Crystal record: Pb2SnV6O18 (R3m)

The starting structure is that of PbNb2O6 (R3m), with Nb replaced by V, and the Pb on one of its sites replaced by Sn.

Method
VASP relaxed the atoms and the lattice in PBE+U, with PBE PAW potentials (O, V_pv, Sn_d, Pb_d), a 520 eV cutoff, Gaussian smearing of 0.05 eV, U = 3.25 eV on V d and 3×3×3 k-points along the computed cell's own vectors. r2SCAN was run once at that geometry, with no U, from the same starting spins. The spins are collinear and spin–orbit coupling is left out, so no moment has an orbital part. An atom's moment is the part within a sphere round it, so the atoms' moments needn't add up to the cell's.

Computing times, on virtual CPUs of a shared server
Method | k-points | Work | Runs | Total CPU time
PBE+U (VASP) | 3×3×3 | 1 cell of 27 atoms, relaxed | 4 | 82 min
r2SCAN (VASP) | 3×3×3 | 1 cell of 27 atoms, fixed geometry | 1 | 41 min
A total includes any relaxation, mostly from another method's geometry, and further runs for band edges, spin states, other properties or references, whose cells and meshes can differ.

The PBE+U formation energy is against the pure elements, each relaxed by the same method but with no U on V. It includes the fitted corrections of Wang et al. (2021) that the Materials Project uses: −0.687 eV for each O and −1.700 eV for each V. In a test on known compounds, such values lay typically 0.05 eV per atom from measured enthalpies, and over 0.18 in one case of ten. It doesn't show whether the crystal is stable against other compounds.

Structure
The crystal is trigonal, R3m (No. 160, hexagonal axes), with a = 10.038 Å, c = 12.226 Å. These and the sites are of the conventional cell, and the computed one has 27 atoms.

Element | Site | Position | Spin moment in PBE+U (μB) | Spin moment in r2SCAN (μB)
O | 9b | 0.3118, 0.1559, 0.2029 | 0.00 | 0.00
O | 18c | 0.3766, 0.0467, 0.0205 | 0.00 | 0.00
O | 9b | 0.0940, 0.1879, 0.4908 | 0.00 | 0.00
O | 9b | 0.5658, 0.1317, 0.1963 | 0.00 | 0.00
O | 9b | 0.1548, 0.3096, 0.1594 | 0.00 | 0.00
V | 18c | 0.3526, 0.0073, 0.1532 | 0.00 | 0.00
Sn | 3a | 0, 0, 0.3691 | 0.00 | 0.00
Pb | 3a | 0, 0, 0.9859 | 0.00 | 0.00
Pb | 3a | 0, 0, 0.6531 | 0.00 | 0.00

Results
Property | Method and value
Net spin moment of the 27-atom cell | PBE+U gives 0.00 μB, r2SCAN gives 0.00 μB
Formation energy | PBE+U gives −2.180 eV/atom
Volume | PBE+U gives 13.17 Å³ per atom

In PBE+U the state given has no atom with a moment of 0.1 μB or more, and a gap at the computed k-points. Its spins started with sizes of 3 μB on V. The crystal was first relaxed from a start with parallel spins, and two other patterns of signs were then tried at that geometry. Both ended with much the same moments as the first. An order that wasn't tried may lie lower. The relaxation kept the symmetry of the atoms and their starting spins. Any distortions of under 0.02 Å were then averaged out.